Relaxed structures: Hf2TaSe4Te2

A uniaxial stress strained Hf2TaSe4Te2 along [1-100]. Positive strain is tensile. The atoms and the rest of the lattice relaxed, so that the only stress is the imposed one.

Hf2TaSe4Te2 (P3m1), relaxed in r2SCAN+D3(BJ)-ATM:
{"group": "P3m1", "cell": {"a": 3.738, "c": 19.416}, "sites": [["Hf", "1a", 0, 0, 0.6704], ["Hf", "1a", 0, 0, 0.9897], ["Se", "1b", "1/3", "2/3", 0.7509], ["Se", "1c", "2/3", "1/3", 0.2516], ["Se", "1c", "2/3", "1/3", 0.5895], ["Se", "1c", "2/3", "1/3", 0.9115], ["Ta", "1a", 0, 0, 0.3284], ["Te", "1b", "1/3", "2/3", 0.0867], ["Te", "1b", "1/3", "2/3", 0.4215]]}

Hf2TaSe4Te2 (P3m1), -1% uniaxial strain along [1-100], relaxed in r2SCAN+D3(BJ):
{"group": "Cm", "cell": {"a": 6.4, "b": 3.741, "c": 19.315, "beta": 90.26}, "sites": [["Hf", "2a", 0.0001, 0, 0.3296], ["Hf", "2a", 0.0001, 0, 0.0104], ["Se", "2a", 0.1664, 0.5, 0.0894], ["Se", "2a", 0.1667, 0.5, 0.7492], ["Se", "2a", 0.1668, 0.5, 0.4113], ["Se", "2a", 0.3334, 0, 0.2483], ["Ta", "2a", 0.4998, 0.5, 0.6716], ["Te", "2a", 0.333, 0, 0.9126], ["Te", "2a", 0.3337, 0, 0.5776]]}

Hf2TaSe4Te2 (P3m1), -1% uniaxial strain along [1-100], relaxed in rVV10:
{"group": "Cm", "cell": {"a": 6.474, "b": 3.783, "c": 19.372, "beta": 90.25}, "sites": [["Hf", "2a", 0.0001, 0, 0.3295], ["Hf", "2a", 0.5, 0.5, 0.0111], ["Se", "2a", 0.1664, 0.5, 0.0914], ["Se", "2a", 0.1665, 0.5, 0.7504], ["Se", "2a", 0.1669, 0.5, 0.4127], ["Se", "2a", 0.3334, 0, 0.2469], ["Ta", "2a", 0.0003, 0, 0.6713], ["Te", "2a", 0.333, 0, 0.9114], ["Te", "2a", 0.3335, 0, 0.5754]]}

Hf2TaSe4Te2 (P3m1), -1% uniaxial strain along [1-100], relaxed in r2SCAN+D3(BJ)-ATM:
{"group": "Cm", "cell": {"a": 6.409, "b": 3.746, "c": 19.454, "beta": 90.26}, "sites": [["Hf", "2a", 0.0001, 0, 0.3296], ["Hf", "2a", 0.0001, 0, 0.0104], ["Se", "2a", 0.1664, 0.5, 0.0888], ["Se", "2a", 0.1667, 0.5, 0.7486], ["Se", "2a", 0.1669, 0.5, 0.4106], ["Se", "2a", 0.3334, 0, 0.2489], ["Ta", "2a", 0.4997, 0.5, 0.6716], ["Te", "2a", 0.3329, 0, 0.9133], ["Te", "2a", 0.3337, 0, 0.5783]]}

Hf2TaSe4Te2 (P3m1), -1% uniaxial strain along [1-100], relaxed in HSE06+D3(BJ):
{"group": "Cm", "cell": {"a": 6.277, "b": 3.668, "c": 18.522, "beta": 90.27}, "sites": [["Hf", "2a", 0.0001, 0, 0.3306], ["Hf", "2a", 0.5, 0.5, 0.0092], ["Se", "2a", 0.1663, 0.5, 0.0932], ["Se", "2a", 0.1665, 0.5, 0.7538], ["Se", "2a", 0.1668, 0.5, 0.4171], ["Se", "2a", 0.3333, 0, 0.2447], ["Ta", "2a", 0.0008, 0, 0.6716], ["Te", "2a", 0.3328, 0, 0.9067], ["Te", "2a", 0.3334, 0, 0.5731]]}

Hf2TaSe4Te2 (P3m1), -0.5% uniaxial strain along [1-100], relaxed in r2SCAN+D3(BJ):
{"group": "Cm", "cell": {"a": 6.432, "b": 3.737, "c": 19.295, "beta": 90.13}, "sites": [["Hf", "2a", 0, 0, 0.3297], ["Hf", "2a", 0.0001, 0, 0.0103], ["Se", "2a", 0.1665, 0.5, 0.0893], ["Se", "2a", 0.1666, 0.5, 0.7491], ["Se", "2a", 0.1667, 0.5, 0.4113], ["Se", "2a", 0.3333, 0, 0.2485], ["Ta", "2a", 0.4999, 0.5, 0.6716], ["Te", "2a", 0.3332, 0, 0.9126], ["Te", "2a", 0.3335, 0, 0.5777]]}

Hf2TaSe4Te2 (P3m1), -0.5% uniaxial strain along [1-100], relaxed in rVV10:
{"group": "Cm", "cell": {"a": 6.507, "b": 3.779, "c": 19.346, "beta": 90.12}, "sites": [["Hf", "2a", 0, 0, 0.3296], ["Hf", "2a", 0, 0, 0.011], ["Se", "2a", 0.1665, 0.5, 0.0912], ["Se", "2a", 0.1666, 0.5, 0.7503], ["Se", "2a", 0.1667, 0.5, 0.4126], ["Se", "2a", 0.3333, 0, 0.247], ["Ta", "2a", 0.0002, 0, 0.6713], ["Te", "2a", 0.3332, 0, 0.9114], ["Te", "2a", 0.3334, 0, 0.5755]]}

Hf2TaSe4Te2 (P3m1), -0.5% uniaxial strain along [1-100], relaxed in r2SCAN+D3(BJ)-ATM:
{"group": "Cm", "cell": {"a": 6.442, "b": 3.742, "c": 19.435, "beta": 90.12}, "sites": [["Hf", "2a", 0, 0, 0.3296], ["Hf", "2a", 0.0001, 0, 0.0104], ["Se", "2a", 0.1665, 0.5, 0.0887], ["Se", "2a", 0.1666, 0.5, 0.7485], ["Se", "2a", 0.1667, 0.5, 0.4105], ["Se", "2a", 0.3334, 0, 0.249], ["Ta", "2a", 0.4999, 0.5, 0.6716], ["Te", "2a", 0.3332, 0, 0.9133], ["Te", "2a", 0.3335, 0, 0.5784]]}

Hf2TaSe4Te2 (P3m1), -0.5% uniaxial strain along [1-100], relaxed in HSE06+D3(BJ):
{"group": "Cm", "cell": {"a": 6.309, "b": 3.665, "c": 18.504, "beta": 90.14}, "sites": [["Hf", "2a", 0.0001, 0, 0.3306], ["Hf", "2a", 0.5, 0.5, 0.0091], ["Se", "2a", 0.1664, 0.5, 0.093], ["Se", "2a", 0.1665, 0.5, 0.7538], ["Se", "2a", 0.1667, 0.5, 0.4171], ["Se", "2a", 0.3333, 0, 0.2448], ["Ta", "2a", 0.0006, 0, 0.6717], ["Te", "2a", 0.333, 0, 0.9067], ["Te", "2a", 0.3334, 0, 0.5733]]}

Hf2TaSe4Te2 (P3m1), +0.5% uniaxial strain along [1-100], relaxed in r2SCAN+D3(BJ):
{"group": "Cm", "cell": {"a": 6.497, "b": 3.728, "c": 19.258, "beta": 90.12}, "sites": [["Hf", "2a", 0.0001, 0, 0.3297], ["Hf", "2a", 0.5, 0.5, 0.0103], ["Se", "2a", 0.1668, 0.5, 0.2487], ["Se", "2a", 0.3331, 0, 0.089], ["Se", "2a", 0.3334, 0, 0.7489], ["Se", "2a", 0.3335, 0, 0.4112], ["Ta", "2a", 0.4999, 0.5, 0.6716], ["Te", "2a", 0.1664, 0.5, 0.9126], ["Te", "2a", 0.1669, 0.5, 0.5779]]}

Hf2TaSe4Te2 (P3m1), +0.5% uniaxial strain along [1-100], relaxed in rVV10:
{"group": "Cm", "cell": {"a": 6.572, "b": 3.772, "c": 19.297, "beta": 90.12}, "sites": [["Hf", "2a", 0.0002, 0, 0.3296], ["Hf", "2a", 0.4999, 0.5, 0.0109], ["Se", "2a", 0.1668, 0.5, 0.2472], ["Se", "2a", 0.333, 0, 0.0909], ["Se", "2a", 0.3335, 0, 0.7502], ["Se", "2a", 0.3335, 0, 0.4126], ["Ta", "2a", 0.4997, 0.5, 0.6714], ["Te", "2a", 0.1664, 0.5, 0.9115], ["Te", "2a", 0.1671, 0.5, 0.5757]]}

Hf2TaSe4Te2 (P3m1), +0.5% uniaxial strain along [1-100], relaxed in r2SCAN+D3(BJ)-ATM:
{"group": "Cm", "cell": {"a": 6.506, "b": 3.734, "c": 19.396, "beta": 90.12}, "sites": [["Hf", "2a", 0.0001, 0, 0.3297], ["Hf", "2a", 0.5, 0.5, 0.0103], ["Se", "2a", 0.1668, 0.5, 0.2493], ["Se", "2a", 0.3331, 0, 0.0884], ["Se", "2a", 0.3333, 0, 0.7483], ["Se", "2a", 0.3335, 0, 0.4105], ["Ta", "2a", 0.5, 0.5, 0.6716], ["Te", "2a", 0.1665, 0.5, 0.9133], ["Te", "2a", 0.1668, 0.5, 0.5786]]}

Hf2TaSe4Te2 (P3m1), +0.5% uniaxial strain along [1-100], relaxed in HSE06+D3(BJ):
{"group": "Cm", "cell": {"a": 6.372, "b": 3.657, "c": 18.47, "beta": 90.13}, "sites": [["Hf", "2a", 0, 0, 0.009], ["Hf", "2a", 0.0001, 0, 0.3307], ["Se", "2a", 0.1668, 0.5, 0.245], ["Se", "2a", 0.3331, 0, 0.0927], ["Se", "2a", 0.3335, 0, 0.417], ["Se", "2a", 0.3336, 0, 0.7536], ["Ta", "2a", 0.4991, 0.5, 0.6717], ["Te", "2a", 0.1664, 0.5, 0.9067], ["Te", "2a", 0.1673, 0.5, 0.5735]]}

Hf2TaSe4Te2 (P3m1), +1% uniaxial strain along [1-100], relaxed in r2SCAN+D3(BJ):
{"group": "Cm", "cell": {"a": 6.529, "b": 3.725, "c": 19.241, "beta": 90.23}, "sites": [["Hf", "2a", 0, 0, 0.0103], ["Hf", "2a", 0.0002, 0, 0.3298], ["Se", "2a", 0.1669, 0.5, 0.2488], ["Se", "2a", 0.3329, 0, 0.0889], ["Se", "2a", 0.3333, 0, 0.7488], ["Se", "2a", 0.3335, 0, 0.4111], ["Ta", "2a", 0.5, 0.5, 0.6717], ["Te", "2a", 0.1663, 0.5, 0.9127], ["Te", "2a", 0.167, 0.5, 0.578]]}

Hf2TaSe4Te2 (P3m1), +1% uniaxial strain along [1-100], relaxed in rVV10:
{"group": "Cm", "cell": {"a": 6.605, "b": 3.767, "c": 19.274, "beta": 90.23}, "sites": [["Hf", "2a", 0.0002, 0, 0.3297], ["Hf", "2a", 0.4998, 0.5, 0.0108], ["Se", "2a", 0.1669, 0.5, 0.2473], ["Se", "2a", 0.3328, 0, 0.0908], ["Se", "2a", 0.3335, 0, 0.7502], ["Se", "2a", 0.3336, 0, 0.4126], ["Ta", "2a", 0.4995, 0.5, 0.6714], ["Te", "2a", 0.1663, 0.5, 0.9115], ["Te", "2a", 0.1674, 0.5, 0.5758]]}

Hf2TaSe4Te2 (P3m1), +1% uniaxial strain along [1-100], relaxed in r2SCAN+D3(BJ)-ATM:
{"group": "Cm", "cell": {"a": 6.539, "b": 3.73, "c": 19.377, "beta": 90.22}, "sites": [["Hf", "2a", 0, 0, 0.0103], ["Hf", "2a", 0.0001, 0, 0.3297], ["Se", "2a", 0.1668, 0.5, 0.2494], ["Se", "2a", 0.3329, 0, 0.0883], ["Se", "2a", 0.3332, 0, 0.7483], ["Se", "2a", 0.3335, 0, 0.4104], ["Ta", "2a", 0.0001, 0, 0.6717], ["Te", "2a", 0.1664, 0.5, 0.9134], ["Te", "2a", 0.1669, 0.5, 0.5786]]}

Hf2TaSe4Te2 (P3m1), +1% uniaxial strain along [1-100], relaxed in HSE06+D3(BJ):
{"group": "Cm", "cell": {"a": 6.404, "b": 3.652, "c": 18.455, "beta": 90.26}, "sites": [["Hf", "2a", 0.0001, 0, 0.009], ["Hf", "2a", 0.0001, 0, 0.3308], ["Se", "2a", 0.1668, 0.5, 0.2451], ["Se", "2a", 0.333, 0, 0.0926], ["Se", "2a", 0.3335, 0, 0.7535], ["Se", "2a", 0.3335, 0, 0.4169], ["Ta", "2a", 0.4994, 0.5, 0.6717], ["Te", "2a", 0.1663, 0.5, 0.9068], ["Te", "2a", 0.1674, 0.5, 0.5736]]}

Hf2TaSe4Te2 (P3m1), +1% uniaxial strain along [1-100], other dimensions held, relaxed in r2SCAN+D3(BJ):
{"group": "Cm", "cell": {"a": 6.529, "b": 3.732, "c": 19.275, "beta": 90.0}, "sites": [["Hf", "2a", 0.0001, 0, 0.0103], ["Hf", "2a", 0.0002, 0, 0.3298], ["Se", "2a", 0.1677, 0.5, 0.249], ["Se", "2a", 0.3323, 0, 0.7486], ["Se", "2a", 0.3323, 0, 0.0887], ["Se", "2a", 0.3328, 0, 0.4109], ["Ta", "2a", 0.4997, 0.5, 0.6717], ["Te", "2a", 0.1673, 0.5, 0.9129], ["Te", "2a", 0.1675, 0.5, 0.5782]]}

Hf2TaSe4Te2 (P3m1), +1% uniaxial strain along [1-100], other dimensions held, relaxed in rVV10:
{"group": "Cm", "cell": {"a": 6.605, "b": 3.776, "c": 19.321, "beta": 90.0}, "sites": [["Hf", "2a", 0.0004, 0, 0.3297], ["Hf", "2a", 0.4995, 0.5, 0.0108], ["Se", "2a", 0.1678, 0.5, 0.2475], ["Se", "2a", 0.3317, 0, 0.0905], ["Se", "2a", 0.3328, 0, 0.7499], ["Se", "2a", 0.3331, 0, 0.4123], ["Ta", "2a", 0.4998, 0.5, 0.6714], ["Te", "2a", 0.1668, 0.5, 0.9117], ["Te", "2a", 0.1681, 0.5, 0.5761]]}

Hf2TaSe4Te2 (P3m1), +1% uniaxial strain along [1-100], other dimensions held, relaxed in r2SCAN+D3(BJ)-ATM:
{"group": "Cm", "cell": {"a": 6.539, "b": 3.738, "c": 19.417, "beta": 90.0}, "sites": [["Hf", "2a", 0.0002, 0, 0.3297], ["Hf", "2a", 0.0003, 0, 0.0103], ["Se", "2a", 0.1676, 0.5, 0.2496], ["Se", "2a", 0.3322, 0, 0.748], ["Se", "2a", 0.3326, 0, 0.0881], ["Se", "2a", 0.3328, 0, 0.4101], ["Ta", "2a", 0.4995, 0.5, 0.6717], ["Te", "2a", 0.1673, 0.5, 0.5789], ["Te", "2a", 0.1676, 0.5, 0.9136]]}

Hf2TaSe4Te2 (P3m1), +1% uniaxial strain along [1-100], other dimensions held, relaxed in HSE06+D3(BJ):
{"group": "Cm", "cell": {"a": 6.404, "b": 3.661, "c": 18.489, "beta": 90.0}, "sites": [["Hf", "2a", 0.0005, 0, 0.3308], ["Hf", "2a", 0.4995, 0.5, 0.0089], ["Se", "2a", 0.168, 0.5, 0.2453], ["Se", "2a", 0.3317, 0, 0.0923], ["Se", "2a", 0.3326, 0, 0.7533], ["Se", "2a", 0.3331, 0, 0.4167], ["Ta", "2a", 0.4998, 0.5, 0.6717], ["Te", "2a", 0.1667, 0.5, 0.907], ["Te", "2a", 0.1681, 0.5, 0.5739]]}
